Relaxed structures: GeO2

Films of GeO2 with (0001) faces were cut to different thicknesses. Each has the bulk's composition, and bare surfaces. The in-plane lattice was held at the bulk's, and all atoms relaxed.

The (0001) surface of GeO2 (P3121), 5.7 Å film, relaxed in PBEsol (VASP):
9
Lattice="4.9878 0 0 -2.4939 4.3196 0 0 0 17.795" pbc="T T F"
O 3.23 0.317 6.483
Ge 3.907 1.498 7.38
O 0.621 1.804 7.548
O 3.138 2.793 8.359
Ge 1.468 2.543 8.897
O 0.85 4.114 9.436
O 1.252 1.44 10.247
Ge -0.657 4.133 10.415
O -1.34 2.955 11.312

The (0001) surface of GeO2 (P3121), 7.6 Å film, relaxed in PBEsol (VASP):
12
Lattice="4.9878 0 0 -2.4939 4.3196 0 0 0 19.692" pbc="T T F"
O 0.404 3.845 7.067
O -0.012 1.294 7.792
Ge 3.274 0.978 7.942
O 2.533 2.529 8.116
Ge 0.8 2.697 8.473
O 0.495 4.314 9.495
O 1.004 1.729 10.197
Ge 2.253 0.656 11.22
O -0.963 3.39 11.576
Ge 0.01 1.973 11.751
O 3.873 0.657 11.9
O 1.456 1.573 12.625

The (0001) surface of GeO2 (P3121), 9.5 Å film, relaxed in PBEsol (VASP):
15
Lattice="4.9878 0 0 -2.4939 4.3196 0 0 0 21.5891" pbc="T T F"
O 2.895 0.418 7.245
O 0.519 1.959 7.315
O 2.918 3.415 7.582
Ge 1.304 0.553 7.96
Ge 1.229 3.403 8.007
O 1.415 0.83 9.699
O 1.103 3.43 9.763
Ge 2.5 0 10.795
O 3.596 0.89 11.826
O -1.078 3.489 11.89
Ge 3.722 0.917 13.582
Ge -1.19 3.767 13.629
O 0.424 0.905 14.007
O 3.013 2.36 14.274
O 0.401 3.902 14.344
